Y2MnC4 (Ibam)

The starting structure is Materials Project mp-1207480.

VASP relaxed the atoms and the lattice in PBE, with PBE PAW potentials (C, Mn_pv, Y_sv), a 520 eV cutoff, Gaussian smearing of 0.1 eV and 6×6×6 k-points along the computed cell's own vectors. The spins are collinear and spin–orbit coupling is left out, so no moment has an orbital part. An atom's moment is the part within a sphere round it, so the atoms' moments needn't add up to the cell's. In a test, such moments on V to Ni lay typically 0.2 to 0.4 μB from measured ordered moments. In a test, a search of spin orders like the one below ended with antiparallel spins for three in four known antiferromagnets, and with parallel ones for seven in eight ferromagnets.

Computing times, on virtual CPUs of a shared server
Method | k-points | Work | Runs | Total CPU time
PBE (VASP) | 6×6×6 | 1 cell of 14 atoms, relaxed | 6 | 4.5 h
A total includes any relaxation, mostly from another method's geometry, and further runs for band edges, spin states, other properties or references, whose cells and meshes can differ.

The PBE formation energy is against the pure elements, each relaxed by the same method, and has no fitted corrections. In a test on known compounds, such values lay typically 0.05 eV per atom from measured enthalpies, and over 0.18 in one case of ten. It doesn't show whether the crystal is stable against other compounds.

The crystal is orthorhombic, Ibam (No. 72), with a = 7.561 Å, b = 9.598 Å, c = 5.046 Å. These and the sites are of the conventional cell, and the computed one has 14 atoms.

Element | Site | Position | Spin moment in PBE (μB)
C | 8j | 0.1701, 0.0790, 0 | −0.04
C | 8j | 0.3408, 0.1284, 0 | 0.03
Mn | 4a | 0, 0, 1/4 | 0.95
Y | 8j | 0.1558, 0.3552, 0 | −0.03

Net spin moment of the 14-atom cell: PBE gives 1.77 μB
Formation energy: PBE gives −0.275 eV/atom
Volume: PBE gives 13.08 Å³ per atom

In PBE the state given has parallel spins, and no gap or one of under 0.1 eV. Its spins started with sizes of 4 μB on Mn. The crystal was first relaxed from a start with parallel spins, and two other patterns of signs were then tried at that geometry. The first state is the one given. The nearest other had antiparallel spins that cancel, and lay 10 meV per atom of Mn above it. An order that wasn't tried may lie lower. The relaxation kept the symmetry of the atoms and their starting spins. Any distortions of under 0.02 Å were then averaged out.